Relaxed structures: ScRh3B

The amount of C in ScRh3B was varied, by putting it in place of one B atom in cells of 40 and 20 atoms. In each cell the atoms and the lattice relaxed.

C substituting for B in ScRh3B (Pm-3m), 12.5% C, relaxed in r2SCAN (VASP):
{"group": "Pm-3m", "cell": {"a": 8.187}, "sites": [["B", "1b", 0.5, 0.5, 0.5], ["B", "3c", 0, 0.5, 0.5], ["B", "3d", 0, 0, 0.5], ["C", "1a", 0, 0, 0], ["Rh", "6e", 0, 0, 0.247], ["Rh", "6f", 0.2499, 0.5, 0.5], ["Rh", "12h", 0, 0.2497, 0.5], ["Sc", "8g", 0.2517, 0.2517, 0.2517]]}

C substituting for B in ScRh3B (Pm-3m), 12.5% C, relaxed in PBE (Quantum ESPRESSO):
{"group": "Pm-3m", "cell": {"a": 8.232}, "sites": [["B", "1b", 0.5, 0.5, 0.5], ["B", "3c", 0, 0.5, 0.5], ["B", "3d", 0, 0, 0.5], ["C", "1a", 0, 0, 0], ["Rh", "6e", 0, 0, 0.2469], ["Rh", "6f", 0.2499, 0.5, 0.5], ["Rh", "12h", 0, 0.2496, 0.5], ["Sc", "8g", 0.2516, 0.2516, 0.2516]]}

C substituting for B in ScRh3B (Pm-3m), 25% C, relaxed in r2SCAN (VASP):
{"group": "Im-3m", "cell": {"a": 8.181}, "sites": [["B", "6b", 0, 0, 0.5], ["C", "2a", 0, 0, 0], ["Rh", "12d", 0, 0.25, 0.5], ["Rh", "12e", 0, 0, 0.2471], ["Sc", "8c", 0.25, 0.25, 0.25]]}

C substituting for B in ScRh3B (Pm-3m), 25% C, relaxed in PBE (Quantum ESPRESSO):
{"group": "Im-3m", "cell": {"a": 8.225}, "sites": [["B", "6b", 0, 0, 0.5], ["C", "2a", 0, 0, 0], ["Rh", "12d", 0, 0.25, 0.5], ["Rh", "12e", 0, 0, 0.247], ["Sc", "8c", 0.25, 0.25, 0.25]]}
